Computed properties of Bi5SbTe8S (Cm)

This crystal was modelled from Bi5SbTe9 (Cm; itself made from Bi2Te3 by substitution) by replacing 11.1% of the Te by S in an ordered pattern.

How was it computed?
r2SCAN+D3(BJ): meta-GGA DFT (VASP), gave the structure
PBE0: hybrid DFT (VASP), at the r2SCAN+D3(BJ) geometry

Computing times, on virtual CPUs of a shared Intel Xeon server
Method | k-points | One run
r2SCAN+D3(BJ) (VASP) | 5×2×5 | 4.6 min on 6 CPUs
r2SCAN+D4 (VASP) | 5×2×5 | 10 min on 4 CPUs
PBE0 (VASP) | 3×1×3 | 3.2 min on 4 CPUs
One run is the wall time to compute the 15-atom cell from scratch, at fixed geometry with those k-points, plus any analysis of its bands, orbitals and charges, which differs between methods.

The PBE0 k-mesh misses a band edge, which was reached by a step of 0.39 eV along the r2SCAN+D3(BJ) bands. Spin-orbit coupling is left out of the properties listed below, though the crystal holds Bi, Sb and Te. The formation energy's elemental references include the S8 molecule.

What does the calculation predict?
Method | Band gap (eV) | Formation energy (eV/atom) | Volume per atom (Å³) | Harmonic-mean electron mass (m_e)
r2SCAN+D3(BJ) | 0.77 | −0.254 | 33.80 | 0.162
PBE0 | 1.41 | n/a | n/a | n/a

In r2SCAN+D3(BJ) the gap is nearly direct; the valence edge is mainly Te p; the conduction edge is mainly Bi p and Te s.

What is known of its stability?
At 0 K, the machine-learned potential MACE-MPA-0+D3(BJ) finds no imaginary vibration in a supercell of 60 atoms. Its r2SCAN+D3(BJ) energy of mixing from Bi5SbTe9 and Bi5SbS9 in the Cm structure is +12 meV/atom.

Where are the atoms?
data_Bi5SbTe8S
_symmetry_space_group_name_H-M 'Cm'
_symmetry_Int_Tables_number 8
_cell_length_a 22.527
_cell_length_b 4.331
_cell_length_c 10.688
_cell_angle_alpha 90
_cell_angle_beta 103.43
_cell_angle_gamma 90
loop_
_atom_site_label
_atom_site_fract_x
_atom_site_fract_y
_atom_site_fract_z
Sb1 0.1334 0 0.1912
S1 0.7431 0 0.6766
Te1 0.9996 0 0.9943
Te2 0.9298 0 0.3606
Te3 0.0734 0 0.6326
Te4 0.3337 0 0.0061
Te5 0.2561 0 0.3637
Te6 0.3999 0 0.6342
Te7 0.6663 0 0.9934
Te8 0.6003 0 0.3537
Bi1 0.7979 0 0.2004
Bi2 0.8623 0 0.8017
Bi3 0.2041 0 0.803
Bi4 0.4676 0 0.1927
Bi5 0.5324 0 0.7958